MnFe2Co3 (P4/mmm)

This crystal was built from MnFe2Ni3 (P4/mmm; itself made from NiFe by substitution) by replacing Ni by Co.

Method
We optimised the atoms and lattice with plane-wave PBE in VASP, keeping the symmetry. For comparison we relaxed it with the machine-learned potential PET-OMat-S.

Computing times, on virtual CPUs of a shared server
Method | k-points | One run
PBE (VASP) | 15×15×4 | 2.5 min on 6 CPUs
PET-OMat-S | n/a | under 1 s on 1 CPU
One run is the wall time to compute the 6-atom cell from scratch, at fixed geometry with those k-points, plus any analysis of its bands, orbitals and charges, which differs between methods.

The density of states is a broadened average over interpolated bands, and can be 20% or more from the value at the Fermi level itself. The formation energy's elemental references include antiferromagnetic fcc Mn. The spins were started parallel, and another order may lie lower.

Structure
data_MnFe2Co3
_symmetry_space_group_name_H-M 'P4/mmm'
_symmetry_Int_Tables_number 123
_cell_length_a 2.487
_cell_length_b 2.487
_cell_length_c 10.595
_cell_angle_alpha 90
_cell_angle_beta 90
_cell_angle_gamma 90
loop_
_atom_site_label
_atom_site_fract_x
_atom_site_fract_y
_atom_site_fract_z
Mn1 0 0 0.5
Fe1 0 0 0.1711
Co1 0.5 0.5 0
Co2 0.5 0.5 0.3402

Properties
Formation energy (eV/atom): PBE gives 0.058, PET-OMat-S gives 0.039
Spin moment per atom (μB): PBE gives 1.35
Volume per atom (Å³): PBE gives 10.93, PET-OMat-S gives 10.97
Bulk modulus (GPa): PET-OMat-S gives 137
Density of states at E_F (states/eV per atom): PBE gives 1.36

It has no band gap in PBE, and the states at the Fermi level are mainly Co d and Fe d. The force field MEAM has no result, as it relaxes the crystal to another structure.

Stability
At 0 K, PET-OMat-S finds no imaginary vibration at the zone centre. In PBE it is unstable against its elements.